Relaxed structures: GaBP2

Biaxial strain was applied to GaBP2 in the (001) plane. Positive strain is tensile. The atoms and the rest of the lattice relaxed, so that the only stress is the imposed one.

GaBP2 (P-4m2), relaxed in optB88-vdW (VASP):
{"group": "P-4m2", "cell": {"a": 3.508, "c": 5.181}, "sites": [["B", "1a", 0, 0, 0], ["Ga", "1c", 0.5, 0.5, 0.5], ["P", "2g", 0, 0.5, 0.7901]]}

GaBP2 (P-4m2), relaxed in rSCAN (GPAW):
{"group": "P-4m2", "cell": {"a": 3.496, "c": 5.176}, "sites": [["B", "1a", 0, 0, 0], ["Ga", "1c", 0.5, 0.5, 0.5], ["P", "2g", 0, 0.5, 0.7913]]}

GaBP2 (P-4m2), -0.5% biaxial strain in the (001) plane, relaxed in PBEsol (Quantum ESPRESSO):
{"group": "P-4m2", "cell": {"a": 3.453, "c": 5.148}, "sites": [["B", "1a", 0, 0, 0], ["Ga", "1c", 0.5, 0.5, 0.5], ["P", "2g", 0, 0.5, 0.7913]]}

GaBP2 (P-4m2), -0.5% biaxial strain in the (001) plane, relaxed in optB88-vdW (VASP):
{"group": "P-4m2", "cell": {"a": 3.49, "c": 5.196}, "sites": [["B", "1a", 0, 0, 0], ["Ga", "1c", 0.5, 0.5, 0.5], ["P", "2g", 0, 0.5, 0.7903]]}

GaBP2 (P-4m2), -0.5% biaxial strain in the (001) plane, relaxed in rSCAN (GPAW):
{"group": "P-4m2", "cell": {"a": 3.479, "c": 5.191}, "sites": [["B", "1a", 0, 0, 0], ["Ga", "1c", 0.5, 0.5, 0.5], ["P", "2g", 0, 0.5, 0.7916]]}

GaBP2 (P-4m2), -1% biaxial strain in the (001) plane, relaxed in PBEsol (Quantum ESPRESSO):
{"group": "P-4m2", "cell": {"a": 3.436, "c": 5.164}, "sites": [["B", "1a", 0, 0, 0], ["Ga", "1c", 0.5, 0.5, 0.5], ["P", "2g", 0, 0.5, 0.7915]]}

GaBP2 (P-4m2), -1% biaxial strain in the (001) plane, relaxed in optB88-vdW (VASP):
{"group": "P-4m2", "cell": {"a": 3.473, "c": 5.211}, "sites": [["B", "1a", 0, 0, 0], ["Ga", "1c", 0.5, 0.5, 0.5], ["P", "2g", 0, 0.5, 0.7906]]}

GaBP2 (P-4m2), -1% biaxial strain in the (001) plane, relaxed in rSCAN (GPAW):
{"group": "P-4m2", "cell": {"a": 3.461, "c": 5.207}, "sites": [["B", "1a", 0, 0, 0], ["Ga", "1c", 0.5, 0.5, 0.5], ["P", "2g", 0, 0.5, 0.7919]]}

GaBP2 (P-4m2), -1.5% biaxial strain in the (001) plane, relaxed in PBEsol (Quantum ESPRESSO):
{"group": "P-4m2", "cell": {"a": 3.418, "c": 5.181}, "sites": [["B", "1a", 0, 0, 0], ["Ga", "1c", 0.5, 0.5, 0.5], ["P", "2g", 0, 0.5, 0.7919]]}

GaBP2 (P-4m2), -1.5% biaxial strain in the (001) plane, relaxed in optB88-vdW (VASP):
{"group": "P-4m2", "cell": {"a": 3.455, "c": 5.227}, "sites": [["B", "1a", 0, 0, 0], ["Ga", "1c", 0.5, 0.5, 0.5], ["P", "2g", 0, 0.5, 0.7908]]}

GaBP2 (P-4m2), -1.5% biaxial strain in the (001) plane, relaxed in rSCAN (GPAW):
{"group": "P-4m2", "cell": {"a": 3.444, "c": 5.223}, "sites": [["B", "1a", 0, 0, 0], ["Ga", "1c", 0.5, 0.5, 0.5], ["P", "2g", 0, 0.5, 0.7921]]}

GaBP2 (P-4m2), -1.5% biaxial strain in the (001) plane, other dimensions held, relaxed in PBEsol (Quantum ESPRESSO):
{"group": "P-4m2", "cell": {"a": 3.418, "c": 5.131}, "sites": [["B", "1a", 0, 0, 0], ["Ga", "1c", 0.5, 0.5, 0.5], ["P", "2g", 0, 0.5, 0.7918]]}

GaBP2 (P-4m2), -1.5% biaxial strain in the (001) plane, other dimensions held, relaxed in optB88-vdW (VASP):
{"group": "P-4m2", "cell": {"a": 3.455, "c": 5.181}, "sites": [["B", "1a", 0, 0, 0], ["Ga", "1c", 0.5, 0.5, 0.5], ["P", "2g", 0, 0.5, 0.7908]]}

GaBP2 (P-4m2), -1.5% biaxial strain in the (001) plane, other dimensions held, relaxed in rSCAN (GPAW):
{"group": "P-4m2", "cell": {"a": 3.444, "c": 5.176}, "sites": [["B", "1a", 0, 0, 0], ["Ga", "1c", 0.5, 0.5, 0.5], ["P", "2g", 0, 0.5, 0.7922]]}
